Relaxed structures: MnFeAs4

In MnFeAs4, a fraction x of the Fe atoms was replaced by Co. Every composition used one cell of 12 atoms with 2 of these sites, and the atoms and the lattice relaxed.

MnFeAs4 (P2/m), spin-polarized, relaxed in PBEsol:
{"group": "P2/m", "cell": {"a": 5.291, "b": 2.848, "c": 5.977, "beta": 90.25}, "sites": [["As", "2m", 0.1828, 0, 0.6354], ["As", "2n", 0.3215, 0.5, 0.1406], ["Fe", "1h", 0.5, 0.5, 0.5], ["Mn", "1a", 0, 0, 0]]}

MnFeAs4 (P2/m), spin-polarized, relaxed in r2SCAN (doubtful):
{"group": "P2/m", "cell": {"a": 5.208, "b": 3.15, "c": 6.088, "beta": 90.26}, "sites": [["As", "2m", 0.1899, 0, 0.6216], ["As", "2n", 0.3294, 0.5, 0.1408], ["Fe", "1h", 0.5, 0.5, 0.5], ["Mn", "1a", 0, 0, 0]]}

Mn2FeCoAs8 (C2/m), spin-polarized, relaxed in r2SCAN (doubtful):
{"group": "C2/m", "cell": {"a": 10.318, "b": 6.407, "c": 7.923, "beta": 130.35}, "sites": [["As", "4i", 0.0923, 0, 0.8609], ["As", "4i", 0.0934, 0.5, 0.8615], ["As", "8j", 0.2156, 0.2499, 0.6226], ["Co", "2c", 0, 0, 0.5], ["Fe", "2d", 0, 0.5, 0.5], ["Mn", "4g", 0, 0.2514, 0]]}

MnCoAs4 (P2/m), spin-polarized, relaxed in HSE06 (doubtful):
{"group": "P2/m", "cell": {"a": 5.25, "b": 2.886, "c": 6.017, "beta": 90.2}, "sites": [["As", "2m", 0.1792, 0, 0.6329], ["As", "2n", 0.3236, 0.5, 0.1347], ["Co", "1h", 0.5, 0.5, 0.5], ["Mn", "1a", 0, 0, 0]]}
